Relaxed structures: VRh2Sn

Biaxial strain was applied to VRh2Sn in the (001) plane. Positive strain is tensile. The atoms and the rest of the lattice relaxed, so that the only stress is the imposed one.

VRh2Sn (I4/mmm), spin-polarized, relaxed in r2SCAN (VASP):
{"group": "I4/mmm", "cell": {"a": 4.111, "c": 7.215}, "sites": [["Rh", "4d", 0, 0.5, 0.25], ["Sn", "2a", 0, 0, 0], ["V", "2b", 0, 0, 0.5]]}

VRh2Sn (I4/mmm), spin-polarized, relaxed in SCAN (VASP):
{"group": "I4/mmm", "cell": {"a": 4.071, "c": 7.212}, "sites": [["Rh", "4d", 0, 0.5, 0.25], ["Sn", "2a", 0, 0, 0], ["V", "2b", 0, 0, 0.5]]}

VRh2Sn (I4/mmm), -0.5% biaxial strain in the (001) plane, spin-polarized, relaxed in r2SCAN (VASP):
{"group": "I4/mmm", "cell": {"a": 4.09, "c": 7.254}, "sites": [["Rh", "4d", 0, 0.5, 0.25], ["Sn", "2a", 0, 0, 0], ["V", "2b", 0, 0, 0.5]]}

VRh2Sn (I4/mmm), -0.5% biaxial strain in the (001) plane, spin-polarized, relaxed in PBEsol (VASP):
{"group": "I4/mmm", "cell": {"a": 3.999, "c": 7.374}, "sites": [["Rh", "4d", 0, 0.5, 0.25], ["Sn", "2a", 0, 0, 0], ["V", "2b", 0, 0, 0.5]]}

VRh2Sn (I4/mmm), -0.5% biaxial strain in the (001) plane, spin-polarized, relaxed in SCAN (VASP):
{"group": "I4/mmm", "cell": {"a": 4.05, "c": 7.249}, "sites": [["Rh", "4d", 0, 0.5, 0.25], ["Sn", "2a", 0, 0, 0], ["V", "2b", 0, 0, 0.5]]}

VRh2Sn (I4/mmm), +0.5% biaxial strain in the (001) plane, spin-polarized, relaxed in r2SCAN (VASP):
{"group": "I4/mmm", "cell": {"a": 4.131, "c": 7.177}, "sites": [["Rh", "4d", 0, 0.5, 0.25], ["Sn", "2a", 0, 0, 0], ["V", "2b", 0, 0, 0.5]]}

VRh2Sn (I4/mmm), +0.5% biaxial strain in the (001) plane, spin-polarized, relaxed in PBEsol (VASP):
{"group": "I4/mmm", "cell": {"a": 4.039, "c": 7.298}, "sites": [["Rh", "4d", 0, 0.5, 0.25], ["Sn", "2a", 0, 0, 0], ["V", "2b", 0, 0, 0.5]]}

VRh2Sn (I4/mmm), +0.5% biaxial strain in the (001) plane, spin-polarized, relaxed in SCAN (VASP):
{"group": "I4/mmm", "cell": {"a": 4.091, "c": 7.174}, "sites": [["Rh", "4d", 0, 0.5, 0.25], ["Sn", "2a", 0, 0, 0], ["V", "2b", 0, 0, 0.5]]}

VRh2Sn (I4/mmm), +1% biaxial strain in the (001) plane, spin-polarized, relaxed in r2SCAN (VASP):
{"group": "I4/mmm", "cell": {"a": 4.152, "c": 7.138}, "sites": [["Rh", "4d", 0, 0.5, 0.25], ["Sn", "2a", 0, 0, 0], ["V", "2b", 0, 0, 0.5]]}

VRh2Sn (I4/mmm), +1% biaxial strain in the (001) plane, spin-polarized, relaxed in PBEsol (VASP):
{"group": "I4/mmm", "cell": {"a": 4.059, "c": 7.261}, "sites": [["Rh", "4d", 0, 0.5, 0.25], ["Sn", "2a", 0, 0, 0], ["V", "2b", 0, 0, 0.5]]}

VRh2Sn (I4/mmm), +1% biaxial strain in the (001) plane, spin-polarized, relaxed in SCAN (VASP):
{"group": "I4/mmm", "cell": {"a": 4.111, "c": 7.137}, "sites": [["Rh", "4d", 0, 0.5, 0.25], ["Sn", "2a", 0, 0, 0], ["V", "2b", 0, 0, 0.5]]}

VRh2Sn (I4/mmm), +1% biaxial strain in the (001) plane, other dimensions held, spin-polarized, relaxed in r2SCAN (VASP):
{"group": "I4/mmm", "cell": {"a": 4.152, "c": 7.216}, "sites": [["Rh", "4d", 0, 0.5, 0.25], ["Sn", "2a", 0, 0, 0], ["V", "2b", 0, 0, 0.5]]}

VRh2Sn (I4/mmm), +1% biaxial strain in the (001) plane, other dimensions held, spin-polarized, relaxed in PBEsol (VASP):
{"group": "I4/mmm", "cell": {"a": 4.059, "c": 7.336}, "sites": [["Rh", "4d", 0, 0.5, 0.25], ["Sn", "2a", 0, 0, 0], ["V", "2b", 0, 0, 0.5]]}

VRh2Sn (I4/mmm), +1% biaxial strain in the (001) plane, other dimensions held, spin-polarized, relaxed in SCAN (VASP):
{"group": "I4/mmm", "cell": {"a": 4.111, "c": 7.212}, "sites": [["Rh", "4d", 0, 0.5, 0.25], ["Sn", "2a", 0, 0, 0], ["V", "2b", 0, 0, 0.5]]}
